Relaxed structures: Y2NO

In Y2NO, a fraction x of the N atoms was replaced by C. Every composition used one cell of 12 atoms with 3 of these sites, and the atoms and the lattice relaxed.

Y2NO (C2/m), relaxed in r2SCAN (our DFT code):
{"group": "C2/m", "cell": {"a": 5.922, "b": 3.421, "c": 5.945, "beta": 109.37}, "sites": [["N", "2d", 0, 0.5, 0.5], ["O", "2a", 0, 0, 0], ["Y", "4i", 0.2469, 0, 0.7405]]}

Y2NO (C2/m), relaxed in PBEsol (our DFT code):
{"group": "C2/m", "cell": {"a": 5.877, "b": 3.395, "c": 5.894, "beta": 109.4}, "sites": [["N", "2d", 0, 0.5, 0.5], ["O", "2a", 0, 0, 0], ["Y", "4i", 0.2472, 0, 0.7415]]}

Y2NO (C2/m), relaxed in BEEF-vdW (VASP):
{"group": "C2/m", "cell": {"a": 5.953, "b": 3.438, "c": 5.987, "beta": 109.34}, "sites": [["N", "2d", 0, 0.5, 0.5], ["O", "2a", 0, 0, 0], ["Y", "4i", 0.2465, 0, 0.7394]]}

Y2NO (C2/m), relaxed in HSE06 (our DFT code):
{"group": "C2/m", "cell": {"a": 5.901, "b": 3.408, "c": 5.931, "beta": 109.35}, "sites": [["N", "2d", 0, 0.5, 0.5], ["O", "2a", 0, 0, 0], ["Y", "4i", 0.2467, 0, 0.74]]}

Y2NO (C2/m), relaxed in BLYP (SIESTA):
{"group": "C2/m", "cell": {"a": 6.021, "b": 3.478, "c": 6.052, "beta": 109.35}, "sites": [["N", "2d", 0, 0.5, 0.5], ["O", "2a", 0, 0, 0], ["Y", "4i", 0.2465, 0, 0.7394]]}

Y6CN2O3 (C2/m), relaxed in PBEsol (our DFT code):
{"group": "C2/m", "cell": {"a": 5.933, "b": 10.277, "c": 5.92, "beta": 109.52}, "sites": [["C", "2d", 0, 0.5, 0.5], ["N", "4h", 0, 0.1667, 0.5], ["O", "2a", 0, 0, 0], ["O", "4g", 0, 0.3342, 0], ["Y", "4i", 0.2468, 0, 0.743], ["Y", "8j", 0.2478, 0.3329, 0.7423]]}

Y6CN2O3 (C2/m), relaxed in BEEF-vdW (VASP):
{"group": "C2/m", "cell": {"a": 6.008, "b": 10.407, "c": 6.009, "beta": 109.48}, "sites": [["C", "2d", 0, 0.5, 0.5], ["N", "4h", 0, 0.1667, 0.5], ["O", "2a", 0, 0, 0], ["O", "4g", 0, 0.334, 0], ["Y", "4i", 0.247, 0, 0.7409], ["Y", "8j", 0.2467, 0.3334, 0.7403]]}

Y6CN2O3 (C2/m), relaxed in HSE06 (our DFT code):
{"group": "C2/m", "cell": {"a": 5.963, "b": 10.33, "c": 5.955, "beta": 109.51}, "sites": [["C", "2d", 0, 0.5, 0.5], ["N", "4h", 0, 0.1667, 0.5], ["O", "2a", 0, 0, 0], ["O", "4g", 0, 0.3339, 0], ["Y", "4i", 0.2468, 0, 0.7418], ["Y", "8j", 0.2472, 0.3332, 0.741]]}

Y6CN2O3 (C2/m), relaxed in BLYP (SIESTA):
{"group": "C2/m", "cell": {"a": 6.076, "b": 10.525, "c": 6.076, "beta": 109.48}, "sites": [["C", "2d", 0, 0.5, 0.5], ["N", "4h", 0, 0.1667, 0.5], ["O", "2a", 0, 0, 0], ["O", "4g", 0, 0.3341, 0], ["Y", "4i", 0.2472, 0, 0.7406], ["Y", "8j", 0.2465, 0.3335, 0.7402]]}

Y6C2NO3 (C2/m), relaxed in PBEsol (our DFT code):
{"group": "C2/m", "cell": {"a": 5.987, "b": 10.373, "c": 5.957, "beta": 109.56}, "sites": [["C", "4h", 0, 0.1668, 0.5], ["N", "2d", 0, 0.5, 0.5], ["O", "2a", 0, 0, 0], ["O", "4g", 0, 0.3332, 0], ["Y", "4i", 0.2481, 0, 0.7421], ["Y", "8j", 0.2472, 0.3338, 0.7431]]}

Y6C2NO3 (C2/m), relaxed in HSE06 (our DFT code):
{"group": "C2/m", "cell": {"a": 6.021, "b": 10.433, "c": 5.999, "beta": 109.52}, "sites": [["C", "4h", 0, 0.1668, 0.5], ["N", "2d", 0, 0.5, 0.5], ["O", "2a", 0, 0, 0], ["O", "4g", 0, 0.3335, 0], ["Y", "4i", 0.247, 0, 0.7403], ["Y", "8j", 0.2469, 0.3335, 0.7413]]}

Y6C2NO3 (C2/m), relaxed in BLYP (SIESTA):
{"group": "C2/m", "cell": {"a": 6.126, "b": 10.615, "c": 6.116, "beta": 109.49}, "sites": [["C", "4h", 0, 0.1667, 0.5], ["N", "2d", 0, 0.5, 0.5], ["O", "2a", 0, 0, 0], ["O", "4g", 0, 0.3331, 0], ["Y", "4i", 0.2461, 0, 0.7396], ["Y", "8j", 0.2469, 0.3332, 0.7402]]}

Y2CO (R-3m), relaxed in r2SCAN (our DFT code):
{"group": "R-3m", "cell": {"a": 3.523, "c": 17.116}, "sites": [["C", "3b", 0, 0, 0.5], ["O", "3a", 0, 0, 0], ["Y", "6c", 0, 0, 0.2471]]}

Y2CO (R-3m), relaxed in BEEF-vdW (VASP):
{"group": "R-3m", "cell": {"a": 3.531, "c": 17.223}, "sites": [["C", "3b", 0, 0, 0.5], ["O", "3a", 0, 0, 0], ["Y", "6c", 0, 0, 0.2467]]}

Y2CO (R-3m), relaxed in HSE06 (our DFT code):
{"group": "R-3m", "cell": {"a": 3.516, "c": 17.088}, "sites": [["C", "3b", 0, 0, 0.5], ["O", "3a", 0, 0, 0], ["Y", "6c", 0, 0, 0.2467]]}

Y2CO (R-3m), relaxed in BLYP (SIESTA):
{"group": "R-3m", "cell": {"a": 3.57, "c": 17.416}, "sites": [["C", "3b", 0, 0, 0.5], ["O", "3a", 0, 0, 0], ["Y", "6c", 0, 0, 0.2466]]}
